Relaxed structures: CuTiSn

Films of CuTiSn with (10-10) faces were cut to different thicknesses. Each has the bulk's composition, and bare surfaces. The in-plane lattice was held at the bulk's, and all atoms relaxed.

CuTiSn (P63mc), relaxed in PBE (VASP):
{"group": "P6_3mc", "cell": {"a": 4.42, "c": 6.073}, "sites": [["Cu", "2b", "1/3", "2/3", 0.7841], ["Sn", "2b", "1/3", "2/3", 0.2411], ["Ti", "2a", 0, 0, 0.4968]]}

The (10-10) surface of CuTiSn (P63mc), 3.8 Å film, relaxed in PBE (VASP):
6
Lattice="4.4201 0 0 0 6.0721 0 0 0 15.5513" pbc="T T F"
Sn 0 1.468 6.37
Cu 0 4.514 6.583
Ti 2.21 2.992 7.768
Ti 2.21 6.029 7.783
Cu 0 1.478 8.968
Sn 0 4.504 9.181

The (10-10) surface of CuTiSn (P63mc), 7.7 Å film, relaxed in PBE (VASP):
12
Lattice="4.4201 0 0 0 6.0721 0 0 0 19.3781" pbc="T T F"
Sn 0 1.531 6.407
Cu 0 4.411 6.494
Ti 2.21 0.081 7.702
Ti 2.21 2.977 7.72
Cu 0 1.307 9.033
Sn 0 4.606 9.047
Sn 2.21 1.57 10.331
Cu 2.21 4.343 10.345
Ti 0 3.117 11.676
Ti 0 6.013 11.658
Cu 2.21 1.375 12.884
Sn 2.21 4.567 12.971

The (10-10) surface of CuTiSn (P63mc), 11.5 Å film, relaxed in PBE (VASP):
18
Lattice="4.4201 0 0 0 6.0721 0 0 0 23.205" pbc="T T F"
Sn 0 1.54 6.402
Cu 0 4.392 6.495
Ti 2.21 0.084 7.709
Ti 2.21 2.989 7.734
Cu 0 1.323 9.024
Sn 0 4.625 9.037
Sn 2.21 1.566 10.325
Cu 2.21 4.309 10.314
Ti 0 0.024 11.608
Ti 0 3.06 11.597
Cu 2.21 1.273 12.891
Sn 2.21 4.602 12.88
Sn 0 1.589 14.168
Cu 0 4.359 14.181
Ti 2.21 3.12 15.496
Ti 2.21 6.025 15.471
Cu 0 1.356 16.71
Sn 0 4.576 16.803

The (10-10) surface of CuTiSn (P63mc), 15.3 Å film, relaxed in PBE (VASP):
24
Lattice="4.4201 0 0 0 6.0721 0 0 0 27.0319" pbc="T T F"
Sn 0 1.543 6.398
Cu 0 4.396 6.487
Ti 2.21 0.087 7.707
Ti 2.21 2.991 7.733
Cu 0 1.332 9.02
Sn 0 4.626 9.03
Sn 2.21 1.567 10.318
Cu 2.21 4.315 10.31
Ti 0 0.01 11.607
Ti 0 3.066 11.601
Cu 2.21 1.288 12.875
Sn 2.21 4.605 12.875
Sn 0 1.569 14.157
Cu 0 4.324 14.156
Ti 2.21 0.03 15.43
Ti 2.21 3.047 15.425
Cu 0 1.279 16.722
Sn 0 4.603 16.714
Sn 2.21 1.59 18.001
Cu 2.21 4.368 18.012
Ti 0 3.123 19.325
Ti 0 6.027 19.299
Cu 2.21 1.36 20.545
Sn 2.21 4.579 20.634
